Relaxed structures: YSi

Films of YSi with (001) faces were cut to different thicknesses. Each has the bulk's composition, and bare surfaces. The in-plane lattice was held at the bulk's, and all atoms relaxed.

YSi (Cmcm), relaxed in r2SCAN+D3(BJ)-ATM:
{"group": "Cmcm", "cell": {"a": 4.268, "b": 10.53, "c": 3.822}, "sites": [["Si", "4c", 0, 0.4246, 0.75], ["Y", "4c", 0, 0.1408, 0.75]]}

The (001) surface of YSi (Cmcm), 5.7 Å film, relaxed in r2SCAN:
6
Lattice="4.2847 0 0 -2.1424 5.2855 0 0 0 16.8021" pbc="T T F"
Y 0 1.37 6.421
Si 0 4.638 6.437
Si 2.142 0.748 8.401
Y 2.142 3.773 8.401
Y 0 1.37 10.381
Si 0 4.638 10.365

The (001) surface of YSi (Cmcm), 5.7 Å film, relaxed in PBEsol:
6
Lattice="4.2338 0 0 -2.1169 5.2329 0 0 0 16.8021" pbc="T T F"
Y 0 1.382 6.436
Si 0 4.575 6.453
Si 2.117 0.736 8.401
Y 2.117 3.725 8.401
Si 0 4.575 10.349
Y 0 1.382 10.366

The (001) surface of YSi (Cmcm), 5.7 Å film, relaxed in r2SCAN+D3(BJ)-ATM:
6
Lattice="4.2679 0 0 -2.134 5.2647 0 0 0 16.8021" pbc="T T F"
Y 0 1.372 6.418
Si 0 4.615 6.44
Si 2.134 0.745 8.401
Y 2.134 3.756 8.401
Y 0 1.372 10.384
Si 0 4.615 10.362

The (001) surface of YSi (Cmcm), 11.4 Å film, relaxed in r2SCAN:
12
Lattice="4.2847 0 0 -2.1424 5.2855 0 0 0 22.5052" pbc="T T F"
Y 0 1.396 6.424
Si 0 4.632 6.388
Si 2.142 0.745 8.334
Y 2.142 3.778 8.321
Y 0 1.481 10.273
Si 0 4.471 10.309
Si 2.142 0.815 12.197
Y 2.142 3.804 12.232
Y 0 1.508 14.184
Si 0 4.54 14.171
Si 2.142 0.653 16.117
Y 2.142 3.889 16.081

The (001) surface of YSi (Cmcm), 11.4 Å film, relaxed in PBEsol:
12
Lattice="4.2338 0 0 -2.1169 5.2329 0 0 0 22.5052" pbc="T T F"
Si 0 4.582 6.426
Y 0 1.416 6.463
Y 2.117 3.744 8.349
Si 2.117 0.747 8.364
Y 0 1.468 10.285
Si 0 4.425 10.311
Si 2.117 0.808 12.194
Y 2.117 3.765 12.22
Si 0 4.485 14.142
Y 0 1.488 14.156
Y 2.117 3.817 16.042
Si 2.117 0.651 16.079

The (001) surface of YSi (Cmcm), 11.4 Å film, relaxed in r2SCAN+D3(BJ)-ATM:
12
Lattice="4.2679 0 0 -2.134 5.2647 0 0 0 22.5052" pbc="T T F"
Y 0 1.395 6.432
Si 0 4.608 6.401
Si 2.134 0.741 8.343
Y 2.134 3.76 8.333
Y 0 1.477 10.277
Si 0 4.452 10.312
Si 2.134 0.812 12.193
Y 2.134 3.788 12.228
Y 0 1.505 14.172
Si 0 4.524 14.162
Si 2.134 0.656 16.104
Y 2.134 3.869 16.073

The (001) surface of YSi (Cmcm), 17.1 Å film, relaxed in r2SCAN:
18
Lattice="4.2847 0 0 -2.1424 5.2855 0 0 0 28.2083" pbc="T T F"
Y 0 1.39 6.382
Si 0 4.632 6.371
Si 2.142 0.778 8.302
Y 2.142 3.782 8.297
Y 0 1.488 10.243
Si 0 4.473 10.264
Si 2.142 0.792 12.173
Y 2.142 3.794 12.171
Y 0 1.481 14.104
Si 0 4.512 14.104
Si 2.142 0.792 16.035
Y 2.142 3.794 16.037
Si 0 4.473 17.944
Y 0 1.488 17.966
Si 2.142 0.778 19.907
Y 2.142 3.782 19.912
Y 0 1.39 21.827
Si 0 4.632 21.838

The (001) surface of YSi (Cmcm), 17.1 Å film, relaxed in PBEsol:
18
Lattice="4.2338 0 0 -2.1169 5.2329 0 0 0 28.2083" pbc="T T F"
Si 0 4.575 6.438
Y 0 1.403 6.452
Si 2.117 0.773 8.36
Y 2.117 3.743 8.351
Y 0 1.471 10.281
Si 0 4.423 10.296
Si 2.117 0.786 12.191
Y 2.117 3.754 12.189
Y 0 1.463 14.104
Si 0 4.454 14.104
Si 2.117 0.786 16.017
Y 2.117 3.754 16.019
Y 0 1.471 17.928
Si 0 4.423 17.913
Si 2.117 0.773 19.849
Y 2.117 3.743 19.857
Y 0 1.403 21.756
Si 0 4.575 21.77

The (001) surface of YSi (Cmcm), 17.1 Å film, relaxed in r2SCAN+D3(BJ)-ATM:
18
Lattice="4.2679 0 0 -2.134 5.2647 0 0 0 28.2083" pbc="T T F"
Y 0 1.39 6.4
Si 0 4.609 6.393
Si 2.134 0.774 8.321
Y 2.134 3.765 8.319
Y 0 1.484 10.257
Si 0 4.456 10.278
Si 2.134 0.789 12.181
Y 2.134 3.778 12.179
Y 0 1.478 14.104
Si 0 4.494 14.104
Si 2.134 0.789 16.028
Y 2.134 3.778 16.03
Si 0 4.456 17.93
Y 0 1.484 17.951
Si 2.134 0.774 19.888
Y 2.134 3.765 19.89
Y 0 1.39 21.808
Si 0 4.609 21.815

The (001) surface of YSi (Cmcm), 22.8 Å film, relaxed in r2SCAN:
24
Lattice="4.2847 0 0 -2.1424 5.2855 0 0 0 33.9114" pbc="T T F"
Si 0 4.657 6.34
Y 0 1.416 6.356
Si 2.142 0.79 8.272
Y 2.142 3.796 8.257
Y 0 1.5 10.213
Si 0 4.478 10.236
Si 2.142 0.796 12.145
Y 2.142 3.803 12.148
Y 0 1.484 14.085
Si 0 4.489 14.075
Si 2.142 0.793 15.997
Y 2.142 3.795 16.001
Y 0 1.49 17.911
Si 0 4.493 17.914
Si 2.142 0.796 19.836
Y 2.142 3.802 19.827
Y 0 1.483 21.763
Si 0 4.489 21.766
Si 2.142 0.808 23.675
Y 2.142 3.786 23.699
Si 0 4.495 25.639
Y 0 1.489 25.654
Si 2.142 0.629 27.571
Y 2.142 3.87 27.555

The (001) surface of YSi (Cmcm), 22.8 Å film, relaxed in PBEsol:
24
Lattice="4.2338 0 0 -2.1169 5.2329 0 0 0 33.9114" pbc="T T F"
Si 0 4.593 6.432
Y 0 1.422 6.452
Y 2.117 3.753 8.34
Si 2.117 0.78 8.356
Y 0 1.48 10.276
Si 0 4.427 10.293
Si 2.117 0.79 12.19
Y 2.117 3.761 12.19
Y 0 1.466 14.108
Si 0 4.436 14.101
Si 2.117 0.791 16.005
Y 2.117 3.757 16.009
Y 0 1.476 17.902
Si 0 4.442 17.906
Si 2.117 0.797 19.81
Y 2.117 3.767 19.803
Y 0 1.472 21.721
Si 0 4.443 21.721
Si 2.117 0.806 23.618
Y 2.117 3.753 23.635
Y 0 1.48 25.572
Si 0 4.453 25.556
Si 2.117 0.64 27.479
Y 2.117 3.81 27.459

The (001) surface of YSi (Cmcm), 22.8 Å film, relaxed in r2SCAN+D3(BJ)-ATM:
24
Lattice="4.2679 0 0 -2.134 5.2647 0 0 0 33.9114" pbc="T T F"
Y 0 1.413 6.385
Si 0 4.631 6.374
Si 2.134 0.784 8.302
Y 2.134 3.777 8.29
Y 0 1.494 10.238
Si 0 4.459 10.261
Si 2.134 0.792 12.163
Y 2.134 3.785 12.166
Y 0 1.479 14.095
Si 0 4.471 14.086
Si 2.134 0.789 16.001
Y 2.134 3.778 16.004
Y 0 1.487 17.907
Si 0 4.476 17.911
Si 2.134 0.794 19.825
Y 2.134 3.786 19.817
Y 0 1.48 21.745
Si 0 4.472 21.748
Si 2.134 0.806 23.651
Y 2.134 3.771 23.674
Y 0 1.488 25.621
Si 0 4.48 25.61
Si 2.134 0.633 27.538
Y 2.134 3.851 27.527
